Crystal record: WMoSi4C6 (P3m1)

The starting structure is that of SiC (P6_3mc), with 1/6 of the Si replaced by Mo and 1/6 of the Si replaced by W in one ordered arrangement.

How was it computed?
We optimised the atoms and lattice with plane-wave r2SCAN in our DFT code, keeping the symmetry. For comparison we relaxed it with the hybrid HSE06 (our DFT code) and PBEsol (our DFT code).

Computing times, on virtual CPUs of a shared AMD EPYC server
Method | k-points | One run
r2SCAN (our DFT code) | 11×11×2 | 58 s on 1 CPU
PBEsol (our DFT code) | 11×11×2 | 28 s on 1 CPU
r2SCAN+SOC (VASP) | 11×11×2 | not given
TM (VASP) | 11×11×2 | not given
LAK (VASP) | 11×11×2 | not given
HSE06 (our DFT code) | 10×10×2 | 2 min on 2 CPUs
HSE12s (our DFT code) | 10×10×2 | 2.2 min on 2 CPUs
RPA@r2SCAN (VASP) | n/a | not given
PBEsol+DMFT (w2dynamics) | 14×14×2 | not given
One run is the wall time to compute the 12-atom cell from scratch, at fixed geometry with those k-points, plus any analysis of its bands, orbitals and charges, which differs between methods. The RPA's time for a cell covers about twenty starts of its program, on the primitive cell and several k-meshes, which count as one run. DMFT's k-points and times are for primitive cells, which can have fewer atoms, and one run covers its bands and all the iterations of its loop.

The formation energy's elemental references include diamond-cubic C. HSE06 tends to make a metal's bands too wide and its moments too large, so a GGA is often nearer to measurement. The density of states is a broadened average over interpolated bands, and can be 20% or more from the value at the Fermi level itself.

Where are the atoms?
data_WMoSi4C6
_symmetry_space_group_name_H-M 'P3m1'
_symmetry_Int_Tables_number 156
_cell_length_a 3.096
_cell_length_b 3.096
_cell_length_c 16.17
_cell_angle_alpha 90
_cell_angle_beta 90
_cell_angle_gamma 120
loop_
_atom_site_label
_atom_site_fract_x
_atom_site_fract_y
_atom_site_fract_z
C1 0.3333 0.6667 0.8749
C2 0.3333 0.6667 0.3755
C3 0.6667 0.3333 0.7202
C4 0 0 0.2207
C5 0 0 0.531
C6 0.6667 0.3333 0.0307
Si1 0.6667 0.3333 0.8386
Si2 0 0 0.3395
Si3 0.3333 0.6667 0.4955
Si4 0.3333 0.6667 0.9946
Mo1 0 0 0.6628
W1 0.6667 0.3333 0.1622

What does the calculation predict?
Method | Formation energy (eV/atom) | Volume per atom (Å³) | Bulk modulus (GPa) | Density of states within 0.4 eV of E_F (states/eV per atom)
r2SCAN | 0.052 | 11.18 | n/a | 0.29
HSE06 | 0.144 | 11.08 | n/a | 0.20
PBEsol | 0.116 | 11.10 | 228 | 0.32

It has no band gap in r2SCAN, and the states at the Fermi level are mainly W d and Mo d. It has none in HSE06 or HSE12s either. Dynamical mean-field theory (PBEsol+DMFT in w2dynamics; U = 3.2 eV and J = 0.53 eV on Mo d) describes the paramagnet at 600 K. Such results depend on U and J. The paramagnet is a Fermi liquid. It has a mass enhancement of 1.1 and no large unscreened d moment.

What is known of its stability?
At 0 K, r2SCAN finds no imaginary vibration at the zone centre. In r2SCAN it is unstable against its elements. The RPA's numerical error is about 5 meV per atom in a crystal with a clear gap and 15 in one without, or at times three times that, so it doesn't resolve smaller differences. In RPA@r2SCAN (VASP), at the r2SCAN geometry, this crystal's formation energy from the elements is 0.119 eV/atom.